Relaxed structures: Ca3Mn2O7

Biaxial strain was applied to Ca3Mn2O7 in the (001) plane. Positive strain is tensile. The atoms and the rest of the lattice relaxed, so that the only stress is the imposed one.

Ca3Mn2O7 (Cmcm), spin-polarized, unstable to distortion according to a learned potential, relaxed in PBEsol (VASP):
{"group": "Cmcm", "cell": {"a": 18.951, "b": 5.322, "c": 5.214}, "sites": [["Ca", "4c", 0, 0.2549, 0.25], ["Ca", "8g", 0.1852, 0.2614, 0.25], ["Mn", "8g", 0.0987, 0.2491, 0.75], ["O", "4c", 0, 0.1762, 0.75], ["O", "8e", 0.0831, 0.5, 0], ["O", "8e", 0.1128, 0, 0], ["O", "8g", 0.1964, 0.3035, 0.75]]}

Ca3Mn2O7 (Cmcm), -1.2% biaxial strain in the (001) plane, spin-polarized, relaxed in PBEsol (VASP):
{"group": "Cmcm", "cell": {"a": 18.724, "b": 5.259, "c": 5.26}, "sites": [["Ca", "4c", 0, 0.2557, 0.75], ["Ca", "8g", 0.185, 0.2605, 0.75], ["Mn", "8g", 0.0989, 0.2491, 0.25], ["O", "4c", 0, 0.1771, 0.25], ["O", "8e", 0.0835, 0.5, 0], ["O", "8e", 0.1125, 0, 0], ["O", "8g", 0.1971, 0.302, 0.25]]}

Ca3Mn2O7 (Cmcm), -2.4% biaxial strain in the (001) plane, spin-polarized, relaxed in PBEsol (VASP):
{"group": "Cmcm", "cell": {"a": 18.496, "b": 5.195, "c": 5.309}, "sites": [["Ca", "4c", 0, 0.2565, 0.75], ["Ca", "8g", 0.1846, 0.2597, 0.75], ["Mn", "8g", 0.0992, 0.2492, 0.25], ["O", "4c", 0, 0.1781, 0.25], ["O", "8e", 0.0838, 0.5, 0], ["O", "8e", 0.1121, 0, 0], ["O", "8g", 0.1978, 0.3004, 0.25]]}

Ca3Mn2O7 (Cmcm), -3.6% biaxial strain in the (001) plane, spin-polarized, relaxed in PBEsol (VASP):
{"group": "Cmcm", "cell": {"a": 18.269, "b": 5.131, "c": 5.36}, "sites": [["Ca", "4c", 0, 0.2573, 0.75], ["Ca", "8g", 0.1841, 0.2589, 0.75], ["Mn", "8g", 0.0995, 0.2492, 0.25], ["O", "4c", 0, 0.1794, 0.25], ["O", "8e", 0.0842, 0.5, 0], ["O", "8e", 0.1117, 0, 0], ["O", "8g", 0.1985, 0.2986, 0.25]]}

Ca3Mn2O7 (Cmcm), -3.6% biaxial strain in the (001) plane, other dimensions held, spin-polarized, relaxed in PBEsol (VASP):
{"group": "Cmcm", "cell": {"a": 18.269, "b": 5.131, "c": 5.214}, "sites": [["Ca", "4c", 0, 0.2551, 0.75], ["Ca", "8g", 0.1846, 0.2599, 0.75], ["Mn", "8g", 0.0994, 0.2495, 0.25], ["O", "4c", 0, 0.1792, 0.25], ["O", "8e", 0.0839, 0.5, 0], ["O", "8e", 0.1116, 0, 0], ["O", "8g", 0.1985, 0.2991, 0.25]]}
